Hf4GaSn (Pbcm)

This crystal was built from Hf2Si (I4/mcm) by replacing Si by Sn, then making a 2 + 2 superlattice of Sn and Ga (100) planes.

How was it computed?
The geometry is from r2SCAN (VASP, 450 eV cutoff) under symmetry constraints. Values from PBEsol (GPAW) and the machine-learned potential PET-MAD-S 1.6 follow a separate relaxation.

Computing times, on virtual CPUs of a shared Intel Xeon server
Method | k-points | One run
r2SCAN (VASP) | 6×5×2 | not given
PBEsol (GPAW) | 6×5×2 | 7.3 min on 8 CPUs
PET-MAD-S 1.6 | n/a | under 1 s on 1 CPU
One run is the wall time to compute the 24-atom cell from scratch, at fixed geometry with those k-points, plus any analysis of its bands, orbitals and charges, which differs between methods.

Optical values are for the mean permittivity over polarisations, from direct transitions, broadened by 0.1 eV or more, and lack excitons, local fields and phonons. They have a k-mesh of their own (8×8×4), which can leave them a few per cent off. Free electrons have Gaussian fillings of 0.2 eV here, and an assumed damping of 0.1 eV. In tests on known metals, the reflectance of orange or red light was typically 5 points off, but up to 30 in coloured ones such as copper and gold.

Where are the atoms?
The crystal is orthorhombic (Pbcm). Its primitive cell in POSCAR format:
Hf4GaSn
1.0
0 -5.4218 0
-6.7786 0 0
0 0 -13.5717
Ga Sn Hf
4 4 16
Direct
0.25 0 0.9949
0.75 0.5 0.7551
0.75 0 0.9949
0.25 0.5 0.7551
0.25 0 0.5051
0.75 0.5 0.2449
0.75 0 0.5051
0.25 0.5 0.2449
0.5 0.3445 0.9224
0.5 0.3536 0.426
0 0.8589 0.1658
0 0.8366 0.6823
0 0.1555 0.8276
0 0.1464 0.324
0.5 0.6634 0.0677
0.5 0.6411 0.5842
0.5 0.8445 0.8276
0.5 0.8536 0.324
0 0.3366 0.0677
0 0.3589 0.5842
0 0.6555 0.9224
0 0.6464 0.426
0.5 0.1411 0.1658
0.5 0.1634 0.6823

What does the calculation predict?
Formation energy (eV/atom): r2SCAN gives −0.390, PBEsol gives −0.380, PET-MAD-S 1.6 gives −0.389
Volume per atom (Å³): r2SCAN gives 20.78, PBEsol gives 20.48, PET-MAD-S 1.6 gives 20.92
Reflectance at 589 nm (%): r2SCAN gives 42.6, PBEsol gives 43.5
Refractive index at 589 nm: r2SCAN gives 3.33, PBEsol gives 3.37

It has no band gap in r2SCAN, and the states at the Fermi level are mainly Hf d.

What is known of its stability?
At 0 K, PET-MAD-S 1.6 finds no imaginary vibration at the zone centre.